La2PdHgSb2O2 (P-4m2)

This crystal was built from La2PdZnAs2O2 (P-4m2) by replacing As by Sb, then replacing Zn by Hg.

How was it computed?
The geometry is from r2SCAN (VASP, 520 eV cutoff) under symmetry constraints. Single-point runs followed with the hybrid HSE06 (VASP). Values from PBEsol (VASP) and the machine-learned potential MACE-MPA-0 follow a separate relaxation.

Computing times, on virtual CPUs of a shared Intel Xeon server
Method | k-points | One run
r2SCAN (VASP) | 9×9×4 | not given
r2SCAN (GPAW) | 9×9×4 | 14 min on 8 CPUs
PBEsol (VASP) | 9×9×4 | not given
MS-PBEl (VASP) | 9×9×4 | not given
HSE06 (VASP) | 8×8×4 | not given
MACE-MPA-0 | n/a | under 1 s on 1 CPU
PBEsol+DMFT (w2dynamics) | 8×8×4 | not given
One run is the wall time to compute the 8-atom cell from scratch, at fixed geometry with those k-points, plus any analysis of its bands, orbitals and charges, which differs between methods. HSE06 (VASP) takes its exact exchange from every second k-point along each axis. DMFT's k-points and times are for primitive cells, which can have fewer atoms, and one run covers its bands and all the iterations of its loop.

HSE06 tends to make a metal's bands too wide and its moments too large, so a GGA is often nearer to measurement. The density of states is a broadened average over interpolated bands, and can be 20% or more from the value at the Fermi level itself.

Where are the atoms?
data_La2PdHgSb2O2
_symmetry_space_group_name_H-M 'P-4m2'
_symmetry_Int_Tables_number 115
_cell_length_a 4.178
_cell_length_b 4.178
_cell_length_c 10.17
_cell_angle_alpha 90
_cell_angle_beta 90
_cell_angle_gamma 90
loop_
_atom_site_label
_atom_site_fract_x
_atom_site_fract_y
_atom_site_fract_z
O1 0.5 0.5 0.5
O2 0 0 0.5
Hg1 0.5 0.5 0
Sb1 0.5 0 0.1859
Pd1 0 0 0
La1 0 0.5 0.3846

What is known of its stability?
At 0 K, MACE-MPA-0 finds no imaginary vibration in a supercell of 32 atoms.

What does the calculation predict?
Formation energy (eV/atom): r2SCAN gives −1.895, PBEsol gives −1.764, MACE-MPA-0 gives −1.784
Volume per atom (Å³): r2SCAN gives 22.19, PBEsol gives 21.35, MACE-MPA-0 gives 21.84
Bulk modulus (GPa): MACE-MPA-0 gives 74
Density of states at E_F (states/eV per atom): r2SCAN gives 0.30, HSE06 gives 0.21, PBEsol gives 0.32

It has no band gap in r2SCAN, and the states at the Fermi level are mainly Pd d and Sb p. It has none in HSE06 either. Dynamical mean-field theory (PBEsol+DMFT in w2dynamics; U = 5.2 eV and J = 0.7 eV on Pd d; a static U of 8 eV on O p and 2 eV on Sb p; no 4f states) describes the paramagnet at 600 K. Such results depend on U and J, and some true Mott insulators stay metals. The paramagnet is a Fermi liquid. It has a mass enhancement of 1.0 and no large unscreened d moment.